Relaxed structures from a DFT study of Ti on Hf's site in HfO2 (P21/c)

They can include metastable forms and reference structures, such as a clean host or a free molecule. Learned potentials proposed many of the starting structures, and made any amorphous part.

A periodic cell (Hf23O48Ti, charge +2), relaxed in r2SCAN:
72
Lattice="5.9776 -5.1817 -5.2301 5.9776 5.1817 -5.2301 3.3847 0 10.4407" pbc="T T T"
O 8.461 0.869 -7.014
Hf 10.163 -0.181 -6.746
Hf 7.318 2.387 -6.299
O 9.028 -1.774 -5.92
O 10.846 1.282 -5.339
O 6.246 -1.225 -5.142
O 11.391 -1.209 -5.107
O 6.176 4.02 -5.03
O 7.033 -3.798 -4.67
O 8.068 1.72 -4.412
Hf 9.797 2.784 -4.163
Hf 9.974 -2.273 -4.115
Hf 6.896 0.206 -3.718
Hf 12.05 0.268 -3.698
O 8.6 -0.961 -3.417
O 5.274 -3.924 -2.715
O 5.338 1.326 -2.727
O 10.467 1.335 -2.735
O 5.79 -1.342 -2.508
O 10.973 -1.307 -2.512
O 5.787 3.816 -2.447
O 7.647 -4.291 -1.913
O 2.528 0.929 -1.813
O 7.658 0.856 -1.826
O 12.82 0.928 -1.827
Hf 4.214 -0.195 -1.524
Hf 9.361 -0.221 -1.538
Hf 6.433 -2.804 -1.129
Hf 6.496 2.316 -1.077
O 3.047 -1.702 -0.784
O 8.161 -1.718 -0.838
O 8.163 3.484 -0.82
O 4.859 1.284 -0.101
O 10.011 1.267 -0.134
O 5.372 -1.248 0.102
O 10.48 -1.245 0.083
O 7.223 -3.486 0.723
O 7.201 1.706 0.791
O 12.341 1.712 0.794
Hf 8.894 -2.355 1.033
Hf 8.926 2.799 1.072
Hf 6.017 0.2 1.52
Hf 11.132 0.236 1.496
O 2.556 -0.868 1.804
O 7.707 -0.895 1.814
Ti 0.892 -0.11 1.843
O 7.745 4.29 1.82
O 12.806 -0.92 1.859
O 9.575 -3.819 2.436
O 9.564 1.35 2.477
O 4.417 1.359 2.47
O 4.896 -1.32 2.714
O 10.032 -1.278 2.661
O 10.06 3.854 2.74
O 6.741 0.874 3.401
Hf 3.397 -0.206 3.719
Hf 8.461 -0.184 3.694
Hf 8.48 4.911 3.668
Hf 10.712 -2.692 3.943
Hf 5.61 -2.794 4.145
Hf 5.588 2.373 4.138
O 7.302 3.463 4.418
O 7.303 -1.686 4.453
O 9.122 -3.757 4.989
O 4.02 1.254 5.082
O 9.128 1.292 5.1
O 4.508 -1.254 5.34
O 6.324 1.716 6.007
Hf 8.044 -2.333 6.347
Hf 8.028 2.798 6.304
Hf 5.152 0.224 6.738
O 6.86 -0.862 7.05

A periodic cell (Hf23O48Ti, charge +2), relaxed in HSE06:
72
Lattice="5.9776 -5.1817 -5.2301 5.9776 5.1817 -5.2301 3.3847 0 10.4407" pbc="T T T"
O 8.468 0.853 -7.043
Hf 10.16 -0.228 -6.734
Hf 7.302 2.357 -6.333
O 8.952 -1.826 -5.904
O 10.816 1.285 -5.353
O 6.25 -1.28 -5.136
O 11.307 -1.248 -5.123
O 6.214 3.942 -5.059
O 8.033 1.716 -4.449
Hf 9.719 2.8 -4.164
Hf 9.838 -2.336 -4.072
Hf 6.872 0.215 -3.716
Hf 12.01 0.231 -3.729
O 7.866 -3.535 -3.521
O 8.606 -0.851 -3.425
O 10.454 1.343 -2.75
O 5.344 -3.94 -2.711
O 5.301 1.355 -2.716
O 5.761 -1.32 -2.53
O 10.919 -1.327 -2.517
O 5.831 3.906 -2.512
O 7.819 -4.006 -2.167
O 7.638 0.925 -1.854
O 12.805 0.949 -1.902
O 2.468 0.885 -1.771
Hf 4.181 -0.193 -1.537
Hf 9.33 -0.188 -1.546
Hf 14.463 -0.205 -1.546
Hf 6.356 -2.734 -1.114
Hf 6.449 2.375 -1.097
O 3.033 -1.724 -0.807
O 8.099 -1.653 -0.818
O 8.105 3.588 -0.799
O 4.849 1.27 -0.102
O 10.011 1.274 -0.141
O 5.344 -1.264 0.089
O 10.451 -1.264 0.078
O 7.263 -3.618 0.564
O 12.375 1.635 0.742
O 7.21 1.698 0.742
Hf 8.875 -2.383 0.998
Hf 8.901 2.818 1.07
Ti 0.783 -0.003 1.523
Hf 6.027 0.219 1.491
Hf 11.123 0.21 1.489
O 7.668 -0.956 1.817
O 2.456 -0.853 1.783
O 7.705 4.265 1.846
O 12.791 -0.962 1.888
O 9.538 -3.843 2.438
O 4.482 1.333 2.482
O 9.562 1.327 2.458
O 4.86 -1.321 2.697
O 10.006 -1.324 2.66
O 10.029 3.853 2.727
O 6.773 0.889 3.371
Hf 3.419 -0.231 3.67
Hf 8.449 -0.211 3.676
Hf 10.616 -2.738 3.985
Hf 5.602 -2.813 4.126
Hf 5.6 2.378 4.13
O 7.316 -1.723 4.443
O 7.294 3.507 4.453
O 9.346 -3.946 5.146
O 4.022 1.241 5.06
O 9.113 1.254 5.09
O 4.501 -1.269 5.32
O 6.319 1.694 6.006
Hf 8.08 -2.405 6.306
Hf 8.014 2.785 6.307
Hf 5.149 0.194 6.734
O 6.848 -0.904 7.032

A periodic cell (Hf23O48Ti), relaxed in HSE06:
72
Lattice="5.9776 -5.1817 -5.2301 5.9776 5.1817 -5.2301 3.3847 0 10.4407" pbc="T T T"
O 8.484 0.886 -7.04
Hf 10.207 -0.224 -6.768
Hf 7.292 -2.814 -6.32
Hf 7.305 2.386 -6.308
O 9.011 -1.734 -6.011
O 10.842 1.267 -5.363
O 6.219 -1.252 -5.113
O 11.322 -1.258 -5.106
O 6.254 4.002 -5.051
O 8.002 -3.534 -4.394
O 8.044 1.723 -4.419
Hf 9.747 2.818 -4.153
Hf 9.762 -2.379 -4.139
Hf 6.867 0.215 -3.704
Hf 11.989 0.218 -3.707
O 8.577 -0.891 -3.419
O 5.356 -3.895 -2.774
O 5.307 1.328 -2.733
O 10.414 1.336 -2.747
O 5.782 -1.352 -2.504
O 10.899 -1.339 -2.506
O 5.783 3.841 -2.486
O 7.593 -4.328 -1.884
O 2.504 0.873 -1.808
O 7.612 0.866 -1.814
O 12.731 0.88 -1.825
Hf 4.22 -0.215 -1.535
Hf 9.33 -0.219 -1.535
Hf 14.462 -0.199 -1.517
Hf 6.435 -2.821 -1.116
Hf 6.438 2.38 -1.099
O 3.049 -1.72 -0.805
O 8.158 -1.736 -0.824
O 8.156 3.465 -0.815
O 4.864 1.258 -0.119
O 9.982 1.257 -0.128
O 5.356 -1.257 0.108
O 10.463 -1.255 0.106
O 7.193 -3.485 0.765
O 7.178 1.725 0.798
O 12.294 1.715 0.784
Hf 8.897 -2.378 1.07
Hf 8.896 2.815 1.081
Hf 6.006 0.219 1.513
Hf 11.116 0.219 1.521
Ti 0.975 0.26 1.535
O 7.716 -0.88 1.8
O 12.819 -0.881 1.811
O 2.529 -0.831 1.776
O 7.725 4.311 1.813
O 9.559 -3.847 2.478
O 4.432 1.332 2.488
O 9.549 1.338 2.487
O 4.874 -1.329 2.71
O 10.028 -1.337 2.721
O 10.035 3.853 2.733
O 6.746 0.87 3.405
Hf 3.335 -0.206 3.683
Hf 8.466 -0.213 3.693
Hf 5.569 -2.803 4.132
Hf 5.593 2.379 4.144
O 7.289 -1.72 4.409
O 7.318 3.472 4.427
O 9.128 -3.907 5.098
O 4.009 1.256 5.091
O 9.126 1.274 5.099
O 4.488 -1.254 5.336
O 6.33 1.731 6.023
Hf 8.051 -2.402 6.295
Hf 8.07 2.845 6.319
Hf 5.161 0.219 6.736
O 6.865 -0.88 7.023

A periodic cell (Hf23O48Ti, charge -1, net moment 1 μB), relaxed in HSE06:
72
Lattice="5.9776 -5.1817 -5.2301 5.9776 5.1817 -5.2301 3.3847 0 10.4407" pbc="T T T"
O 8.465 0.87 -7.03
Hf 10.218 -0.199 -6.773
Hf 7.307 -2.825 -6.297
Hf 7.298 2.399 -6.305
O 9.023 -1.719 -6.04
O 10.852 1.254 -5.335
O 11.33 -1.255 -5.112
O 6.223 -1.244 -5.11
O 6.233 3.942 -5.124
O 8.038 -3.47 -4.437
O 8.044 1.725 -4.425
Hf 9.73 -2.387 -4.158
Hf 9.751 2.831 -4.139
Hf 6.869 0.225 -3.708
Hf 11.981 0.217 -3.702
O 8.59 -0.861 -3.423
O 5.275 -3.838 -2.705
O 5.308 1.337 -2.74
O 10.413 1.344 -2.73
O 5.801 -1.333 -2.504
O 10.897 -1.326 -2.498
O 5.775 3.842 -2.491
O 7.587 -4.321 -1.834
O 2.512 0.869 -1.824
O 7.613 0.875 -1.812
O 12.731 0.88 -1.819
Hf 4.224 -0.217 -1.539
Hf 9.33 -0.213 -1.531
Hf 14.469 -0.2 -1.518
Hf 6.431 -2.825 -1.106
Hf 6.432 2.391 -1.102
O 3.061 -1.729 -0.817
O 8.162 -1.729 -0.82
O 8.157 3.465 -0.807
O 4.876 1.259 -0.129
O 9.982 1.26 -0.122
O 5.36 -1.251 0.107
O 10.464 -1.25 0.111
O 7.187 -3.467 0.792
O 7.182 1.728 0.798
O 12.289 1.728 0.795
Hf 8.901 -2.377 1.074
Hf 8.899 2.823 1.078
Hf 6.008 0.223 1.514
Hf 11.118 0.223 1.527
Ti 0.928 0.234 1.565
O 2.619 -0.872 1.805
O 7.726 -0.868 1.795
O 12.826 -0.866 1.795
O 7.724 4.314 1.811
O 9.565 -3.851 2.473
O 4.447 1.341 2.485
O 9.546 1.347 2.488
O 4.935 -1.327 2.722
O 10.029 -1.335 2.723
O 10.044 3.857 2.708
O 6.756 0.88 3.404
Hf 3.327 -0.21 3.658
Hf 8.471 -0.216 3.694
Hf 5.578 -2.8 4.136
Hf 5.584 2.382 4.135
O 7.293 -1.713 4.411
O 7.292 3.484 4.417
O 9.101 -3.896 5.086
O 4.012 1.264 5.09
O 9.12 1.263 5.095
O 4.49 -1.25 5.328
O 6.333 1.734 6.015
Hf 8.064 -2.408 6.303
Hf 8.073 2.855 6.302
Hf 5.164 0.223 6.727
O 6.875 -0.874 7.014

A periodic cell (Hf23O48Ti, charge -2, net moment 2 μB), relaxed in HSE06:
72
Lattice="5.9776 -5.1817 -5.2301 5.9776 5.1817 -5.2301 3.3847 0 10.4407" pbc="T T T"
O 8.444 0.838 -7.017
Hf 10.226 -0.201 -6.775
Hf 7.328 -2.847 -6.273
Hf 7.291 2.393 -6.311
O 9.035 -1.718 -6.055
O 10.859 1.241 -5.315
O 6.2 3.871 -5.191
O 6.228 -1.254 -5.111
O 11.349 -1.255 -5.113
O 8.059 -3.407 -4.444
O 8.034 1.733 -4.42
Hf 9.725 -2.384 -4.168
Hf 9.755 2.832 -4.137
Hf 6.87 0.216 -3.713
Hf 11.975 0.216 -3.695
O 8.608 -0.836 -3.426
O 5.187 -3.811 -2.65
O 5.308 1.316 -2.749
O 10.41 1.347 -2.72
O 5.819 -1.332 -2.506
O 10.896 -1.324 -2.49
O 5.74 3.791 -2.485
O 7.614 -4.289 -1.777
O 2.523 0.855 -1.828
O 7.611 0.872 -1.811
O 12.725 0.875 -1.815
Hf 4.232 -0.233 -1.544
Hf 9.327 -0.213 -1.528
Hf 14.471 -0.209 -1.526
Hf 6.434 -2.835 -1.105
Hf 6.423 2.38 -1.101
O 3.067 -1.748 -0.829
O 8.161 -1.717 -0.808
O 8.152 3.456 -0.811
O 4.879 1.25 -0.133
O 9.976 1.258 -0.12
O 10.464 -1.252 0.117
O 5.36 -1.25 0.107
O 7.181 -3.457 0.817
O 7.183 1.723 0.802
O 12.278 1.73 0.804
Hf 8.906 -2.384 1.08
Hf 8.899 2.819 1.07
Hf 6.008 0.216 1.518
Hf 11.117 0.217 1.534
Ti 0.848 0.219 1.558
O 2.655 -0.881 1.807
O 7.731 -0.868 1.796
O 12.819 -0.866 1.787
O 7.723 4.309 1.807
O 9.573 -3.869 2.467
O 4.455 1.343 2.482
O 9.538 1.345 2.487
O 4.964 -1.331 2.724
O 10.024 -1.349 2.725
O 10.054 3.849 2.686
O 6.761 0.88 3.405
Hf 3.31 -0.206 3.639
Hf 8.474 -0.231 3.698
Hf 5.577 -2.8 4.14
Hf 5.58 2.376 4.134
O 7.285 -1.709 4.415
O 7.262 3.495 4.415
O 9.05 -3.876 5.049
O 9.116 1.24 5.094
O 4.016 1.265 5.094
O 4.486 -1.252 5.322
O 6.335 1.725 6.011
Hf 8.081 -2.429 6.31
Hf 8.07 2.853 6.294
Hf 5.169 0.213 6.721
O 6.883 -0.88 7.009

A periodic cell (Hf23O48Ti, charge +1, net moment 1 μB), relaxed in HSE06:
72
Lattice="5.9776 -5.1817 -5.2301 5.9776 5.1817 -5.2301 3.3847 0 10.4407" pbc="T T T"
O 8.504 0.895 -7.047
Hf 10.221 -0.226 -6.778
Hf 7.326 -2.779 -6.362
Hf 7.347 2.377 -6.332
O 9.009 -1.725 -6.005
O 10.846 1.265 -5.384
O 11.298 -1.273 -5.109
O 6.205 -1.216 -5.103
O 6.203 4.212 -5.033
O 7.86 -3.578 -4.422
O 8.05 1.744 -4.425
Hf 9.788 2.79 -4.156
Hf 9.741 -2.396 -4.135
Hf 6.872 0.237 -3.702
Hf 11.982 0.202 -3.73
O 8.559 -0.911 -3.42
O 5.385 -3.895 -2.818
O 10.411 1.31 -2.763
O 5.308 1.346 -2.731
O 10.887 -1.365 -2.523
O 5.775 -1.333 -2.486
O 5.823 3.848 -2.482
O 7.62 -4.36 -1.814
O 12.709 0.847 -1.841
O 2.505 0.896 -1.815
O 7.617 0.861 -1.812
Hf 14.424 -0.249 -1.591
Hf 4.223 -0.196 -1.52
Hf 9.333 -0.228 -1.543
Hf 6.445 -2.811 -1.116
Hf 6.45 2.368 -1.082
O 3.05 -1.695 -0.786
O 8.164 -1.747 -0.826
O 8.171 3.448 -0.807
O 9.989 1.249 -0.14
O 4.853 1.258 -0.106
O 5.369 -1.262 0.113
O 10.468 -1.26 0.098
O 7.178 -3.475 0.778
O 7.179 1.71 0.806
O 12.289 1.73 0.799
Hf 8.886 -2.375 1.07
Hf 8.908 2.787 1.071
Hf 6.011 0.205 1.524
Hf 11.121 0.215 1.502
Ti 1.062 0.149 1.691
O 2.57 -0.873 1.829
O 7.729 -0.876 1.812
O 12.825 -0.884 1.821
O 7.718 4.289 1.782
O 9.554 -3.844 2.471
O 4.413 1.307 2.488
O 9.562 1.318 2.48
O 4.908 -1.356 2.721
O 10.041 -1.326 2.718
O 10.035 3.834 2.726
O 6.736 0.844 3.429
Hf 3.395 -0.234 3.735
Hf 8.482 -0.191 3.691
Hf 5.576 -2.83 4.131
Hf 5.585 2.372 4.141
O 7.331 -1.763 4.408
O 7.322 3.447 4.41
O 8.911 -3.741 4.91
O 4.022 1.252 5.103
O 9.145 1.334 5.088
O 4.507 -1.258 5.339
O 6.339 1.744 6.03
Hf 8.068 2.858 6.307
Hf 8.024 -2.347 6.357
Hf 5.157 0.239 6.741
O 6.851 -0.856 7.038

A periodic cell (Hf23O48Ti, charge +2), relaxed in DD-RSH-CAM:
72
Lattice="5.9776 -5.1817 -5.2301 5.9776 5.1817 -5.2301 3.3847 0 10.4407" pbc="T T T"
O 8.481 0.868 -7.06
Hf 10.161 -0.223 -6.735
Hf 7.308 2.358 -6.335
O 8.945 -1.819 -5.891
O 10.826 1.291 -5.359
O 6.236 -1.28 -5.134
O 11.296 -1.246 -5.12
O 6.202 3.945 -5.045
O 8.046 1.699 -4.468
Hf 9.716 2.8 -4.164
Hf 9.837 -2.335 -4.069
Hf 6.875 0.214 -3.718
Hf 12.014 0.231 -3.73
O 7.874 -3.563 -3.523
O 8.597 -0.865 -3.408
O 10.463 1.342 -2.754
O 5.359 -3.947 -2.719
O 5.312 1.353 -2.722
O 5.751 -1.322 -2.529
O 10.907 -1.326 -2.515
O 5.824 3.91 -2.507
O 7.819 -4.008 -2.167
O 7.643 0.933 -1.868
O 12.81 0.958 -1.913
O 2.478 0.899 -1.79
Hf 4.178 -0.19 -1.539
Hf 9.327 -0.186 -1.545
Hf 14.459 -0.202 -1.544
Hf 6.361 -2.73 -1.115
Hf 6.454 2.377 -1.097
O 3.024 -1.708 -0.791
O 8.094 -1.644 -0.805
O 8.104 3.588 -0.786
O 4.861 1.271 -0.107
O 10.022 1.274 -0.145
O 5.336 -1.265 0.09
O 10.442 -1.266 0.082
O 7.263 -3.615 0.562
O 12.382 1.626 0.727
O 7.216 1.69 0.73
Hf 8.872 -2.384 1
Hf 8.898 2.817 1.072
Ti 0.776 -0.012 1.531
Hf 6.03 0.219 1.488
Hf 11.129 0.208 1.488
O 7.664 -0.96 1.827
O 2.439 -0.87 1.804
O 12.786 -0.972 1.901
O 7.701 4.26 1.857
O 9.549 -3.842 2.435
O 4.491 1.331 2.478
O 9.575 1.327 2.453
O 4.847 -1.319 2.698
O 9.998 -1.32 2.666
O 10.018 3.856 2.735
O 6.78 0.901 3.355
Hf 3.412 -0.23 3.671
Hf 8.445 -0.207 3.675
Hf 10.618 -2.735 3.983
Hf 5.604 -2.812 4.126
Hf 5.601 2.378 4.128
O 7.306 -1.71 4.454
O 7.288 3.515 4.463
O 9.359 -3.946 5.143
O 4.03 1.244 5.055
O 9.124 1.259 5.084
O 4.49 -1.27 5.324
O 6.326 1.682 5.989
Hf 8.076 -2.406 6.303
Hf 8.009 2.782 6.306
Hf 5.151 0.192 6.733
O 6.841 -0.915 7.046

A periodic cell (Hf23O48Ti), relaxed in DD-RSH-CAM:
72
Lattice="5.9776 -5.1817 -5.2301 5.9776 5.1817 -5.2301 3.3847 0 10.4407" pbc="T T T"
O 8.49 0.895 -7.052
Hf 10.202 -0.222 -6.767
Hf 7.296 -2.813 -6.318
Hf 7.311 2.389 -6.308
O 9.005 -1.727 -5.999
O 10.853 1.268 -5.368
O 6.209 -1.254 -5.11
O 11.311 -1.261 -5.102
O 6.247 4.005 -5.043
O 8.004 -3.548 -4.404
O 8.05 1.714 -4.431
Hf 9.742 2.817 -4.154
Hf 9.756 -2.384 -4.139
Hf 6.872 0.212 -3.704
Hf 11.993 0.215 -3.707
O 8.571 -0.901 -3.407
O 5.368 -3.898 -2.781
O 10.424 1.334 -2.751
O 5.317 1.326 -2.736
O 5.773 -1.351 -2.501
O 10.889 -1.338 -2.503
O 5.773 3.842 -2.481
O 7.597 -4.319 -1.899
O 2.509 0.881 -1.821
O 7.619 0.875 -1.826
O 12.737 0.89 -1.838
Hf 4.216 -0.213 -1.536
Hf 9.326 -0.216 -1.536
Hf 14.458 -0.195 -1.517
Hf 6.439 -2.818 -1.116
Hf 6.442 2.382 -1.098
O 3.044 -1.711 -0.793
O 8.152 -1.727 -0.812
O 8.15 3.475 -0.803
O 4.874 1.26 -0.123
O 9.992 1.258 -0.132
O 5.346 -1.258 0.111
O 10.454 -1.257 0.109
O 7.199 -3.495 0.753
O 7.184 1.715 0.787
O 12.3 1.705 0.771
Hf 8.892 -2.381 1.069
Hf 8.892 2.813 1.081
Hf 6.01 0.216 1.513
Hf 11.12 0.216 1.521
Ti 0.979 0.259 1.54
O 7.71 -0.889 1.812
O 12.814 -0.89 1.823
O 2.519 -0.836 1.785
O 7.719 4.302 1.826
O 9.569 -3.848 2.475
O 4.441 1.33 2.485
O 9.559 1.336 2.483
O 4.863 -1.327 2.713
O 10.018 -1.336 2.725
O 10.025 3.855 2.737
O 6.752 0.88 3.393
Hf 3.33 -0.204 3.681
Hf 8.462 -0.21 3.692
Hf 5.572 -2.801 4.132
Hf 5.597 2.381 4.144
O 7.283 -1.711 4.421
O 7.313 3.482 4.44
O 9.138 -3.906 5.096
O 4.018 1.257 5.087
O 9.137 1.277 5.095
O 4.478 -1.255 5.339
O 6.336 1.722 6.011
Hf 8.047 -2.405 6.293
Hf 8.067 2.843 6.319
Hf 5.165 0.217 6.737
O 6.859 -0.889 7.034

A periodic cell (Hf23O48Ti, charge -1, net moment 1 μB), relaxed in DD-RSH-CAM:
72
Lattice="5.9776 -5.1817 -5.2301 5.9776 5.1817 -5.2301 3.3847 0 10.4407" pbc="T T T"
O 8.472 0.881 -7.043
Hf 10.215 -0.194 -6.775
Hf 7.311 -2.822 -6.296
Hf 7.302 2.402 -6.305
O 9.017 -1.708 -6.028
O 10.863 1.256 -5.339
O 11.32 -1.256 -5.109
O 6.212 -1.245 -5.106
O 6.221 3.938 -5.122
O 8.042 -3.474 -4.448
O 8.05 1.714 -4.437
Hf 9.727 -2.389 -4.159
Hf 9.747 2.827 -4.14
Hf 6.873 0.222 -3.707
Hf 11.986 0.215 -3.702
O 8.584 -0.871 -3.411
O 5.289 -3.839 -2.71
O 5.318 1.335 -2.743
O 10.424 1.341 -2.733
O 5.791 -1.332 -2.5
O 10.888 -1.324 -2.494
O 5.764 3.842 -2.488
O 7.595 -4.309 -1.845
O 2.517 0.879 -1.836
O 7.619 0.884 -1.824
O 12.736 0.89 -1.831
Hf 4.219 -0.214 -1.539
Hf 9.326 -0.21 -1.532
Hf 14.465 -0.197 -1.519
Hf 6.437 -2.824 -1.104
Hf 6.436 2.394 -1.101
O 3.056 -1.72 -0.805
O 8.156 -1.718 -0.807
O 8.15 3.474 -0.794
O 4.886 1.26 -0.133
O 9.992 1.262 -0.126
O 5.349 -1.253 0.111
O 10.455 -1.251 0.114
O 7.193 -3.475 0.782
O 7.188 1.719 0.786
O 12.294 1.718 0.782
Hf 8.897 -2.38 1.073
Hf 8.895 2.821 1.078
Hf 6.012 0.22 1.514
Hf 11.123 0.22 1.526
Ti 0.937 0.229 1.566
O 2.615 -0.887 1.819
O 7.72 -0.876 1.807
O 12.822 -0.875 1.806
O 7.718 4.304 1.823
O 9.574 -3.852 2.47
O 4.456 1.34 2.481
O 9.556 1.345 2.484
O 4.926 -1.325 2.726
O 10.019 -1.332 2.726
O 10.034 3.858 2.712
O 6.762 0.89 3.392
Hf 3.321 -0.207 3.657
Hf 8.466 -0.213 3.693
Hf 5.581 -2.797 4.137
Hf 5.588 2.384 4.136
O 7.286 -1.703 4.423
O 7.286 3.493 4.429
O 9.109 -3.893 5.081
O 4.022 1.265 5.087
O 9.13 1.264 5.091
O 4.48 -1.252 5.332
O 6.338 1.724 6.003
Hf 8.058 -2.41 6.302
Hf 8.068 2.851 6.301
Hf 5.167 0.22 6.728
O 6.868 -0.883 7.027

A periodic cell (Hf23O48Ti, charge -2, net moment 2 μB), relaxed in DD-RSH-CAM:
72
Lattice="5.9776 -5.1817 -5.2301 5.9776 5.1817 -5.2301 3.3847 0 10.4407" pbc="T T T"
O 8.45 0.85 -7.032
Hf 10.223 -0.193 -6.779
Hf 7.332 -2.84 -6.275
Hf 7.294 2.397 -6.308
O 9.03 -1.704 -6.044
O 10.87 1.242 -5.318
O 6.18 3.862 -5.196
O 6.216 -1.255 -5.107
O 11.338 -1.255 -5.111
O 8.068 -3.409 -4.461
O 8.042 1.721 -4.433
Hf 9.723 -2.385 -4.169
Hf 9.753 2.827 -4.136
Hf 6.874 0.214 -3.712
Hf 11.979 0.214 -3.695
O 8.602 -0.846 -3.414
O 5.317 1.312 -2.752
O 5.199 -3.808 -2.653
O 10.421 1.344 -2.722
O 5.809 -1.332 -2.503
O 10.887 -1.321 -2.485
O 5.719 3.786 -2.479
O 7.627 -4.274 -1.781
O 2.527 0.864 -1.839
O 7.617 0.882 -1.823
O 12.73 0.884 -1.827
Hf 4.226 -0.231 -1.543
Hf 9.323 -0.209 -1.528
Hf 14.464 -0.206 -1.527
Hf 6.441 -2.835 -1.103
Hf 6.427 2.384 -1.102
O 3.062 -1.74 -0.817
O 8.155 -1.705 -0.794
O 8.146 3.465 -0.798
O 4.889 1.252 -0.137
O 9.986 1.261 -0.124
O 5.351 -1.251 0.11
O 10.454 -1.253 0.12
O 7.187 -3.464 0.809
O 7.188 1.713 0.79
O 12.283 1.721 0.791
Hf 8.902 -2.385 1.079
Hf 8.894 2.817 1.069
Hf 6.012 0.213 1.518
Hf 11.121 0.215 1.533
Ti 0.859 0.206 1.559
O 2.664 -0.899 1.824
O 7.726 -0.877 1.808
O 12.814 -0.874 1.795
O 7.716 4.3 1.819
O 9.581 -3.869 2.464
O 4.466 1.342 2.478
O 9.548 1.344 2.484
O 4.959 -1.33 2.729
O 10.014 -1.344 2.727
O 10.042 3.85 2.689
O 6.767 0.89 3.393
Hf 3.305 -0.204 3.639
Hf 8.468 -0.228 3.697
Hf 5.581 -2.796 4.14
Hf 5.582 2.378 4.135
O 7.279 -1.7 4.427
O 7.252 3.504 4.426
O 9.06 -3.872 5.042
O 9.126 1.238 5.091
O 4.027 1.267 5.093
O 4.477 -1.255 5.327
O 6.339 1.713 5.998
Hf 8.075 -2.433 6.308
Hf 8.063 2.846 6.293
Hf 5.171 0.209 6.723
O 6.876 -0.891 7.022

A periodic cell (Hf23O48Ti, charge +1, net moment 1 μB), relaxed in DD-RSH-CAM:
72
Lattice="5.9776 -5.1817 -5.2301 5.9776 5.1817 -5.2301 3.3847 0 10.4407" pbc="T T T"
O 8.513 0.9 -7.059
Hf 10.223 -0.221 -6.78
Hf 7.333 -2.773 -6.359
Hf 7.355 2.372 -6.333
O 9.005 -1.72 -5.992
O 10.859 1.269 -5.391
O 11.29 -1.274 -5.105
O 6.197 -1.217 -5.096
O 6.191 4.216 -5.024
O 7.853 -3.596 -4.436
O 8.06 1.728 -4.439
Hf 9.783 2.788 -4.157
Hf 9.738 -2.399 -4.129
Hf 6.876 0.233 -3.702
Hf 11.983 0.201 -3.731
O 8.553 -0.921 -3.406
O 5.395 -3.895 -2.832
O 10.425 1.311 -2.765
O 5.318 1.346 -2.734
O 10.88 -1.362 -2.518
O 5.755 -1.327 -2.481
O 5.821 3.855 -2.478
O 12.724 0.856 -1.857
O 7.626 -4.354 -1.834
O 2.513 0.912 -1.829
O 7.625 0.872 -1.826
Hf 14.422 -0.258 -1.593
Hf 4.216 -0.189 -1.513
Hf 9.333 -0.226 -1.543
Hf 6.45 -2.807 -1.124
Hf 6.451 2.37 -1.083
O 3.046 -1.688 -0.776
O 8.157 -1.734 -0.812
O 8.165 3.455 -0.795
O 4.861 1.262 -0.107
O 10.005 1.252 -0.144
O 5.359 -1.264 0.117
O 10.458 -1.262 0.103
O 7.186 -3.488 0.759
O 7.189 1.697 0.788
O 12.294 1.722 0.792
Hf 8.883 -2.377 1.071
Hf 8.91 2.779 1.067
Hf 6.013 0.204 1.522
Hf 11.127 0.211 1.504
Ti 1.061 0.145 1.696
O 2.558 -0.881 1.839
O 7.72 -0.887 1.825
O 12.819 -0.899 1.837
O 7.711 4.272 1.796
O 9.563 -3.846 2.468
O 4.423 1.305 2.487
O 9.572 1.312 2.477
O 4.894 -1.352 2.723
O 10.034 -1.325 2.722
O 10.025 3.83 2.729
O 6.743 0.862 3.409
Hf 3.39 -0.231 3.733
Hf 8.473 -0.197 3.697
Hf 5.596 -2.821 4.133
Hf 5.586 2.375 4.143
O 7.315 -1.737 4.429
O 7.318 3.451 4.422
O 8.908 -3.741 4.898
O 4.031 1.253 5.101
O 9.154 1.337 5.086
O 4.496 -1.258 5.341
O 6.345 1.734 6.017
Hf 8.069 2.859 6.308
Hf 8.014 -2.339 6.352
Hf 5.157 0.238 6.741
O 6.841 -0.863 7.058
